Relaxed structures: Ba2TiSnO6

A uniaxial stress strained Ba2TiSnO6 along [100]. Positive strain is tensile. The atoms and the rest of the lattice relaxed, so that the only stress is the imposed one.

Ba2TiSnO6 (Amm2), relaxed in PBEsol (VASP):
{"group": "Amm2", "cell": {"a": 8.043, "b": 5.769, "c": 5.792}, "sites": [["Ba", "4c", 0.2562, 0, 0.0023], ["O", "4c", 0.2591, 0, 0.4882], ["O", "4d", 0, 0.2494, 0.7456], ["O", "4e", 0.5, 0.2428, 0.7345], ["Sn", "2a", 0, 0, 0.4958], ["Ti", "2b", 0.5, 0, 0.523]]}

Ba2TiSnO6 (Amm2), relaxed in optB88-vdW (CP2K):
{"group": "Amm2", "cell": {"a": 8.154, "b": 5.892, "c": 5.926}, "sites": [["Ba", "4c", 0.2559, 0, 0.0031], ["O", "4c", 0.2599, 0, 0.4856], ["O", "4d", 0, 0.2483, 0.7466], ["O", "4e", 0.5, 0.2384, 0.7319], ["Sn", "2a", 0, 0, 0.4964], ["Ti", "2b", 0.5, 0, 0.529]]}

Ba2TiSnO6 (Amm2), +0.8% uniaxial strain along [100], relaxed in PBEsol (VASP):
{"group": "Amm2", "cell": {"a": 8.107, "b": 5.756, "c": 5.777}, "sites": [["Ba", "4c", 0.2564, 0, 0.002], ["O", "4c", 0.2592, 0, 0.4892], ["O", "4d", 0, 0.2496, 0.7456], ["O", "4e", 0.5, 0.2434, 0.7343], ["Sn", "2a", 0, 0, 0.4959], ["Ti", "2b", 0.5, 0, 0.5218]]}

Ba2TiSnO6 (Amm2), +0.8% uniaxial strain along [100], relaxed in optB88-vdW (CP2K):
{"group": "Amm2", "cell": {"a": 8.219, "b": 5.877, "c": 5.909}, "sites": [["Ba", "4c", 0.2561, 0, 0.0027], ["O", "4c", 0.2599, 0, 0.487], ["O", "4d", 0, 0.2485, 0.7468], ["O", "4e", 0.5, 0.2395, 0.7312], ["Sn", "2a", 0, 0, 0.4966], ["Ti", "2b", 0.5, 0, 0.5278]]}

Ba2TiSnO6 (Amm2), +1.6% uniaxial strain along [100], relaxed in PBEsol (VASP):
{"group": "Amm2", "cell": {"a": 8.172, "b": 5.743, "c": 5.762}, "sites": [["Ba", "4c", 0.2566, 0, 0.0017], ["O", "4c", 0.2593, 0, 0.4901], ["O", "4d", 0, 0.2497, 0.7457], ["O", "4e", 0.5, 0.244, 0.7341], ["Sn", "2a", 0, 0, 0.496], ["Ti", "2b", 0.5, 0, 0.5208]]}

Ba2TiSnO6 (Amm2), +1.6% uniaxial strain along [100], relaxed in optB88-vdW (CP2K):
{"group": "Amm2", "cell": {"a": 8.284, "b": 5.862, "c": 5.893}, "sites": [["Ba", "4c", 0.2563, 0, 0.0023], ["O", "4c", 0.2601, 0, 0.4882], ["O", "4d", 0, 0.2487, 0.7469], ["O", "4e", 0.5, 0.2403, 0.7308], ["Sn", "2a", 0, 0, 0.4966], ["Ti", "2b", 0.5, 0, 0.5268]]}

Ba2TiSnO6 (Amm2), +2.4% uniaxial strain along [100], relaxed in PBEsol (VASP):
{"group": "Amm2", "cell": {"a": 8.236, "b": 5.731, "c": 5.749}, "sites": [["Ba", "4c", 0.2568, 0, 0.0015], ["O", "4c", 0.2595, 0, 0.4908], ["O", "4d", 0, 0.2499, 0.7457], ["O", "4e", 0.5, 0.2445, 0.7339], ["Sn", "2a", 0, 0, 0.4961], ["Ti", "2b", 0.5, 0, 0.5199]]}

Ba2TiSnO6 (Amm2), +2.4% uniaxial strain along [100], relaxed in optB88-vdW (CP2K):
{"group": "Amm2", "cell": {"a": 8.349, "b": 5.849, "c": 5.877}, "sites": [["Ba", "4c", 0.2565, 0, 0.002], ["O", "4c", 0.2602, 0, 0.4893], ["O", "4d", 0, 0.2489, 0.7469], ["O", "4e", 0.5, 0.2411, 0.7305], ["Sn", "2a", 0, 0, 0.4967], ["Ti", "2b", 0.5, 0, 0.5259]]}

Ba2TiSnO6 (Amm2), +2.4% uniaxial strain along [100], other dimensions held, relaxed in PBEsol (VASP):
{"group": "Amm2", "cell": {"a": 8.236, "b": 5.769, "c": 5.792}, "sites": [["Ba", "4c", 0.2565, 0, 0.0025], ["O", "4c", 0.2594, 0, 0.4898], ["O", "4d", 0, 0.2498, 0.7456], ["O", "4e", 0.5, 0.2431, 0.7326], ["Sn", "2a", 0, 0, 0.4961], ["Ti", "2b", 0.5, 0, 0.5227]]}

Ba2TiSnO6 (Amm2), +2.4% uniaxial strain along [100], other dimensions held, relaxed in optB88-vdW (CP2K):
{"group": "Amm2", "cell": {"a": 8.349, "b": 5.892, "c": 5.926}, "sites": [["Ba", "4c", 0.2562, 0, 0.0029], ["O", "4c", 0.2603, 0, 0.4876], ["O", "4d", 0, 0.2487, 0.7468], ["O", "4e", 0.5, 0.2391, 0.7299], ["Sn", "2a", 0, 0, 0.4967], ["Ti", "2b", 0.5, 0, 0.5285]]}
